Relaxed structures: BaAu2

In BaAu2, every Au atom was replaced by Cu or Ag. Each began in the structure of BaAu2, and the atoms and the lattice relaxed within its symmetry.

BaAu2 (P6/mmm), relaxed in LDA (GPAW):
{"group": "P6/mmm", "cell": {"a": 4.756, "c": 4.07}, "sites": [["Au", "2d", "1/3", "2/3", 0.5], ["Ba", "1a", 0, 0, 0]]}

BaAu2 (P6/mmm), relaxed in mBEEF (VASP):
{"group": "P6/mmm", "cell": {"a": 4.795, "c": 4.318}, "sites": [["Au", "2d", "1/3", "2/3", 0.5], ["Ba", "1a", 0, 0, 0]]}

BaAu2 (P6/mmm), relaxed in HSEsol (our DFT code):
{"group": "P6/mmm", "cell": {"a": 4.818, "c": 4.097}, "sites": [["Au", "2d", "1/3", "2/3", 0.5], ["Ba", "1a", 0, 0, 0]]}

BaCu2 (P6/mmm), relaxed in LDA (GPAW):
{"group": "P6/mmm", "cell": {"a": 4.25, "c": 4.342}, "sites": [["Ba", "1a", 0, 0, 0], ["Cu", "2d", "1/3", "2/3", 0.5]]}

BaCu2 (P6/mmm), relaxed in mBEEF (VASP):
{"group": "P6/mmm", "cell": {"a": 4.416, "c": 4.459}, "sites": [["Ba", "1a", 0, 0, 0], ["Cu", "2d", "1/3", "2/3", 0.5]]}

BaCu2 (P6/mmm), relaxed in r2SCAN+SOC (our DFT code):
{"group": "P6/mmm", "cell": {"a": 4.358, "c": 4.478}, "sites": [["Ba", "1a", 0, 0, 0], ["Cu", "2d", "1/3", "2/3", 0.5]]}

BaCu2 (P6/mmm), relaxed in HSEsol (our DFT code):
{"group": "P6/mmm", "cell": {"a": 4.389, "c": 4.386}, "sites": [["Ba", "1a", 0, 0, 0], ["Cu", "2d", "1/3", "2/3", 0.5]]}

BaAg2 (P6/mmm), relaxed in r2SCAN (our DFT code) (doubtful):
{"group": "P6/mmm", "cell": {"a": 4.85, "c": 4.389}, "sites": [["Ag", "2d", "1/3", "2/3", 0.5], ["Ba", "1a", 0, 0, 0]]}

BaAg2 (P6/mmm), relaxed in LDA (GPAW):
{"group": "P6/mmm", "cell": {"a": 4.716, "c": 4.24}, "sites": [["Ag", "2d", "1/3", "2/3", 0.5], ["Ba", "1a", 0, 0, 0]]}

BaAg2 (P6/mmm), relaxed in mBEEF (VASP):
{"group": "P6/mmm", "cell": {"a": 4.882, "c": 4.457}, "sites": [["Ag", "2d", "1/3", "2/3", 0.5], ["Ba", "1a", 0, 0, 0]]}

BaAg2 (P6/mmm), relaxed in r2SCAN+SOC (our DFT code):
{"group": "P6/mmm", "cell": {"a": 4.848, "c": 4.389}, "sites": [["Ag", "2d", "1/3", "2/3", 0.5], ["Ba", "1a", 0, 0, 0]]}

BaCu2 (P6/mmm), held on the lattice of BaAu2, relaxed in r2SCAN (our DFT code):
{"group": "P6/mmm", "cell": {"a": 4.836, "c": 4.208}, "sites": [["Ba", "1a", 0, 0, 0], ["Cu", "2d", "1/3", "2/3", 0.5]]}

BaCu2 (P6/mmm), held on the lattice of BaAu2, relaxed in PBEsol (our DFT code):
{"group": "P6/mmm", "cell": {"a": 4.776, "c": 4.128}, "sites": [["Ba", "1a", 0, 0, 0], ["Cu", "2d", "1/3", "2/3", 0.5]]}

BaCu2 (P6/mmm), held on the lattice of BaAu2, relaxed in LDA (GPAW):
{"group": "P6/mmm", "cell": {"a": 4.756, "c": 4.07}, "sites": [["Ba", "1a", 0, 0, 0], ["Cu", "2d", "1/3", "2/3", 0.5]]}

BaCu2 (P6/mmm), held on the lattice of BaAu2, relaxed in mBEEF (VASP):
{"group": "P6/mmm", "cell": {"a": 4.795, "c": 4.319}, "sites": [["Ba", "1a", 0, 0, 0], ["Cu", "2d", "1/3", "2/3", 0.5]]}

BaCu2 (P6/mmm), held on the lattice of BaAu2, relaxed in r2SCAN+SOC (our DFT code):
{"group": "P6/mmm", "cell": {"a": 4.803, "c": 4.238}, "sites": [["Ba", "1a", 0, 0, 0], ["Cu", "2d", "1/3", "2/3", 0.5]]}

BaCu2 (P6/mmm), held on the lattice of BaAu2, relaxed in HSE06 (our DFT code):
{"group": "P6/mmm", "cell": {"a": 4.882, "c": 4.185}, "sites": [["Ba", "1a", 0, 0, 0], ["Cu", "2d", "1/3", "2/3", 0.5]]}

BaCu2 (P6/mmm), held on the lattice of BaAu2, relaxed in HSEsol (our DFT code):
{"group": "P6/mmm", "cell": {"a": 4.818, "c": 4.097}, "sites": [["Ba", "1a", 0, 0, 0], ["Cu", "2d", "1/3", "2/3", 0.5]]}
